Relaxed structures: HfZrTiN3

Biaxial strain was applied to HfZrTiN3 in the (0001) plane. Positive strain is tensile. The atoms and the rest of the lattice relaxed, so that the only stress is the imposed one.

HfZrTiN3 (P3m1), -0.5% biaxial strain in the (0001) plane, relaxed in PBEsol (VASP):
{"group": "P3m1", "cell": {"a": 3.12, "c": 7.672}, "sites": [["Hf", "1c", "2/3", "1/3", 0.6585], ["N", "1a", 0, 0, 0.4914], ["N", "1b", "1/3", "2/3", 0.8263], ["N", "1c", "2/3", "1/3", 0.1833], ["Ti", "1b", "1/3", "2/3", 0.3323], ["Zr", "1a", 0, 0, 0.0082]]}

HfZrTiN3 (P3m1), +0.5% biaxial strain in the (0001) plane, relaxed in PBEsol (VASP):
{"group": "P3m1", "cell": {"a": 3.152, "c": 7.607}, "sites": [["Hf", "1c", "2/3", "1/3", 0.6582], ["N", "1a", 0, 0, 0.4921], ["N", "1b", "1/3", "2/3", 0.8264], ["N", "1c", "2/3", "1/3", 0.1826], ["Ti", "1b", "1/3", "2/3", 0.332], ["Zr", "1a", 0, 0, 0.0087]]}

HfZrTiN3 (P3m1), +1% biaxial strain in the (0001) plane, relaxed in PBEsol (VASP):
{"group": "P3m1", "cell": {"a": 3.167, "c": 7.576}, "sites": [["Hf", "1c", "2/3", "1/3", 0.6581], ["N", "1a", 0, 0, 0.4924], ["N", "1b", "1/3", "2/3", 0.8265], ["N", "1c", "2/3", "1/3", 0.1822], ["Ti", "1b", "1/3", "2/3", 0.3318], ["Zr", "1a", 0, 0, 0.009]]}

HfZrTiN3 (P3m1), +1% biaxial strain in the (0001) plane, other dimensions held, relaxed in PBEsol (VASP):
{"group": "P3m1", "cell": {"a": 3.167, "c": 7.639}, "sites": [["Hf", "1c", "2/3", "1/3", 0.6582], ["N", "1a", 0, 0, 0.4927], ["N", "1b", "1/3", "2/3", 0.8263], ["N", "1c", "2/3", "1/3", 0.1822], ["Ti", "1b", "1/3", "2/3", 0.3318], ["Zr", "1a", 0, 0, 0.0088]]}
